Relaxed structures: YHfN2

In YHfN2, every Hf atom was replaced by Ti or Sn. Each began in the structure of YHfN2, and the atoms and the lattice relaxed within its symmetry.

YHfN2 (R-3m), relaxed in MS-PBEl (VASP):
{"group": "R-3m", "cell": {"a": 3.298, "c": 16.405}, "sites": [["Hf", "3b", 0, 0, 0.5], ["N", "6c", 0, 0, 0.2415], ["Y", "3a", 0, 0, 0]]}

YHfN2 (R-3m), relaxed in r2SCAN+D3(BJ)-ATM (our DFT code):
{"group": "R-3m", "cell": {"a": 3.291, "c": 16.374}, "sites": [["Hf", "3b", 0, 0, 0.5], ["N", "6c", 0, 0, 0.2418], ["Y", "3a", 0, 0, 0]]}

YHfN2 (R-3m), relaxed in optB88-vdW (CP2K):
{"group": "R-3m", "cell": {"a": 3.302, "c": 16.455}, "sites": [["Hf", "3b", 0, 0, 0.5], ["N", "6c", 0, 0, 0.2411], ["Y", "3a", 0, 0, 0]]}

YTiN2 (R-3m), relaxed in LDA (VASP):
{"group": "R-3m", "cell": {"a": 3.148, "c": 15.704}, "sites": [["N", "6c", 0, 0, 0.2391], ["Ti", "3b", 0, 0, 0.5], ["Y", "3a", 0, 0, 0]]}

YTiN2 (R-3m), relaxed in MS-PBEl (VASP):
{"group": "R-3m", "cell": {"a": 3.207, "c": 15.949}, "sites": [["N", "6c", 0, 0, 0.2394], ["Ti", "3b", 0, 0, 0.5], ["Y", "3a", 0, 0, 0]]}

YTiN2 (R-3m), relaxed in r2SCAN+D3(BJ)-ATM (our DFT code):
{"group": "R-3m", "cell": {"a": 3.188, "c": 15.871}, "sites": [["N", "6c", 0, 0, 0.2393], ["Ti", "3b", 0, 0, 0.5], ["Y", "3a", 0, 0, 0]]}

YTiN2 (R-3m), relaxed in optB88-vdW (CP2K):
{"group": "R-3m", "cell": {"a": 3.211, "c": 15.943}, "sites": [["N", "6c", 0, 0, 0.2393], ["Ti", "3b", 0, 0, 0.5], ["Y", "3a", 0, 0, 0]]}

YSnN2 (R-3m), unstable to distortion according to a learned potential, relaxed in PBEsol (our DFT code):
{"group": "R-3m", "cell": {"a": 3.424, "c": 16.911}, "sites": [["N", "6c", 0, 0, 0.2545], ["Sn", "3b", 0, 0, 0.5], ["Y", "3a", 0, 0, 0]]}

YSnN2 (R-3m), unstable to distortion according to a learned potential, relaxed in LDA (VASP):
{"group": "R-3m", "cell": {"a": 3.393, "c": 16.821}, "sites": [["N", "6c", 0, 0, 0.2541], ["Sn", "3b", 0, 0, 0.5], ["Y", "3a", 0, 0, 0]]}

YSnN2 (R-3m), unstable to distortion according to a learned potential, relaxed in MS-PBEl (VASP):
{"group": "R-3m", "cell": {"a": 3.466, "c": 17.002}, "sites": [["N", "6c", 0, 0, 0.2547], ["Sn", "3b", 0, 0, 0.5], ["Y", "3a", 0, 0, 0]]}

YSnN2 (R-3m), unstable to distortion according to a learned potential, relaxed in r2SCAN+D3(BJ)-ATM (our DFT code):
{"group": "R-3m", "cell": {"a": 3.441, "c": 16.911}, "sites": [["N", "6c", 0, 0, 0.2537], ["Sn", "3b", 0, 0, 0.5], ["Y", "3a", 0, 0, 0]]}

YSnN2 (R-3m), unstable to distortion according to a learned potential, relaxed in HSE06 (our DFT code):
{"group": "R-3m", "cell": {"a": 3.429, "c": 16.961}, "sites": [["N", "6c", 0, 0, 0.2534], ["Sn", "3b", 0, 0, 0.5], ["Y", "3a", 0, 0, 0]]}

YSnN2 (R-3m), unstable to distortion according to a learned potential, relaxed in optB88-vdW (CP2K):
{"group": "R-3m", "cell": {"a": 3.51, "c": 17.161}, "sites": [["N", "6c", 0, 0, 0.257], ["Sn", "3b", 0, 0, 0.5], ["Y", "3a", 0, 0, 0]]}

YTiN2 (R-3m), held on the lattice of YHfN2, relaxed in r2SCAN (our DFT code):
{"group": "R-3m", "cell": {"a": 3.298, "c": 16.41}, "sites": [["N", "6c", 0, 0, 0.2399], ["Ti", "3b", 0, 0, 0.5], ["Y", "3a", 0, 0, 0]]}

YTiN2 (R-3m), held on the lattice of YHfN2, relaxed in PBEsol (our DFT code):
{"group": "R-3m", "cell": {"a": 3.276, "c": 16.297}, "sites": [["N", "6c", 0, 0, 0.2396], ["Ti", "3b", 0, 0, 0.5], ["Y", "3a", 0, 0, 0]]}

YTiN2 (R-3m), held on the lattice of YHfN2, relaxed in LDA (VASP):
{"group": "R-3m", "cell": {"a": 3.25, "c": 16.183}, "sites": [["N", "6c", 0, 0, 0.2395], ["Ti", "3b", 0, 0, 0.5], ["Y", "3a", 0, 0, 0]]}

YTiN2 (R-3m), held on the lattice of YHfN2, relaxed in MS-PBEl (VASP):
{"group": "R-3m", "cell": {"a": 3.298, "c": 16.405}, "sites": [["N", "6c", 0, 0, 0.2398], ["Ti", "3b", 0, 0, 0.5], ["Y", "3a", 0, 0, 0]]}

YTiN2 (R-3m), held on the lattice of YHfN2, relaxed in r2SCAN+D3(BJ)-ATM (our DFT code):
{"group": "R-3m", "cell": {"a": 3.291, "c": 16.374}, "sites": [["N", "6c", 0, 0, 0.2398], ["Ti", "3b", 0, 0, 0.5], ["Y", "3a", 0, 0, 0]]}

YTiN2 (R-3m), held on the lattice of YHfN2, relaxed in HSE06 (our DFT code):
{"group": "R-3m", "cell": {"a": 3.291, "c": 16.37}, "sites": [["N", "6c", 0, 0, 0.2393], ["Ti", "3b", 0, 0, 0.5], ["Y", "3a", 0, 0, 0]]}

YTiN2 (R-3m), held on the lattice of YHfN2, relaxed in optB88-vdW (CP2K):
{"group": "R-3m", "cell": {"a": 3.302, "c": 16.455}, "sites": [["N", "6c", 0, 0, 0.2399], ["Ti", "3b", 0, 0, 0.5], ["Y", "3a", 0, 0, 0]]}
